Crystal record: AgInBi (R3m)

AgInBi was modelled from AgInSb (R3m; itself made from In by substitution) by replacing Sb by Bi.

How was it computed?
We optimised the atoms and lattice with plane-wave r2SCAN in VASP, keeping the symmetry. For comparison we relaxed it with PBEsol (GPAW) and the machine-learned potential PET-OMAD-S.

Computing times, on virtual CPUs of a shared Intel Xeon server
Method | k-points | One run
r2SCAN (VASP) | 13×13×13 | not given
r2SCAN (GPAW) | 13×13×13 | 10 min on 8 CPUs
PBEsol (GPAW) | 13×13×13 | 3 min on 8 CPUs
rMGGAC (VASP) | 13×13×13 | not given
r2SCAN+rVV10 (VASP) | 13×13×13 | not given
PET-OMAD-S | n/a | under 1 s on 1 CPU
One run is the wall time to compute the 3-atom cell from scratch, at fixed geometry with those k-points, plus any analysis of its bands, orbitals and charges, which differs between methods.

A machine-learned potential finds that this structure, once disturbed, distorts and gains at least 45 meV per atom. The Fermi velocity is from interpolated bands, which at times puts it 10 to 20% too low. The density of states is a broadened average over interpolated bands, and can be 20% or more from the value at the Fermi level itself.

What does the calculation predict?
Formation energy (eV/atom): r2SCAN gives 0.129, PBEsol gives 0.086, PET-OMAD-S gives 0.080
Volume per atom (Å³): r2SCAN gives 25.40, PBEsol gives 24.26, PET-OMAD-S gives 24.19
Bulk modulus (GPa): PET-OMAD-S gives 61
Density of states at E_F (states/eV per atom): r2SCAN gives 0.36, PBEsol gives 0.40
Mean Fermi velocity (10⁵ m/s): r2SCAN gives 10.5, PBEsol gives 9.9

It has no band gap in r2SCAN.

What is known of its stability?
At 0 K, PET-OMAD-S finds it unstable, with imaginary vibration in a supercell of 48 atoms (down to 42i cm⁻¹). In r2SCAN it is unstable against its elements.

Where are the atoms?
data_AgInBi
_symmetry_space_group_name_H-M 'R3m'
_symmetry_Int_Tables_number 160
_cell_length_a 3.509
_cell_length_b 3.509
_cell_length_c 21.432
_cell_angle_alpha 90
_cell_angle_beta 90
_cell_angle_gamma 120
loop_
_atom_site_label
_atom_site_fract_x
_atom_site_fract_y
_atom_site_fract_z
Ag1 0 0 0.773
In1 0 0 0.0109
Bi1 0 0 0.2161